Relaxed structures: Cs2PdC2

Films of Cs2PdC2 with (11-20) faces were cut to different thicknesses. Each has the bulk's composition, and bare surfaces. The in-plane lattice was held at the bulk's, and all atoms relaxed.

The (11-20) surface of Cs2PdC2 (P-3m1), 5.7 Å film, relaxed in PBE (Quantum ESPRESSO):
10
Lattice="5.3092 0 0 0 9.9315 0 0 0 15.8701" pbc="T T F"
Cs 3.689 2.497 6.089
Cs 1.62 7.435 6.089
Pd 0 0 7.911
C 2.018 0.001 7.911
C 3.291 9.93 7.911
Pd 0 4.966 7.959
C 2.018 4.967 7.959
C 3.291 4.965 7.959
Cs 1.62 2.469 9.781
Cs 3.689 7.462 9.781

The (11-20) surface of Cs2PdC2 (P-3m1), 8.6 Å film, relaxed in PBE (Quantum ESPRESSO):
15
Lattice="5.3092 0 0 0 9.9315 0 0 0 18.7401" pbc="T T F"
Cs 3.715 1.972 6.443
Cs 1.594 7.96 6.443
C 2.019 4.929 6.633
Pd 0 4.966 6.62
C 3.29 5.002 6.633
Pd 0 0 9.37
C 3.293 0.018 9.37
Cs 1.368 3.309 9.37
Cs 3.942 6.623 9.37
C 2.017 9.914 9.37
C 2.019 4.929 12.107
Pd 0 4.966 12.12
C 3.29 5.002 12.107
Cs 3.715 1.972 12.297
Cs 1.594 7.96 12.297

The (11-20) surface of Cs2PdC2 (P-3m1), 11.5 Å film, relaxed in PBE (Quantum ESPRESSO):
20
Lattice="5.3092 0 0 0 9.9315 0 0 0 21.6102" pbc="T T F"
Cs 3.638 2.002 6.355
Cs 1.672 7.929 6.355
C 2.019 4.936 6.929
Pd 0 4.966 6.917
C 3.29 4.996 6.929
Pd 0 0 8.97
C 2.017 0 8.988
C 3.292 0 8.988
Cs 1.383 3.302 9.592
Cs 3.926 6.629 9.592
Cs 3.926 1.663 12.018
Cs 1.383 8.268 12.018
Pd 0 4.966 12.64
C 2.017 4.966 12.622
C 3.292 4.966 12.622
Pd 0 0 14.693
C 3.29 0.03 14.681
C 2.019 9.901 14.681
Cs 1.672 2.964 15.255
Cs 3.638 6.968 15.255
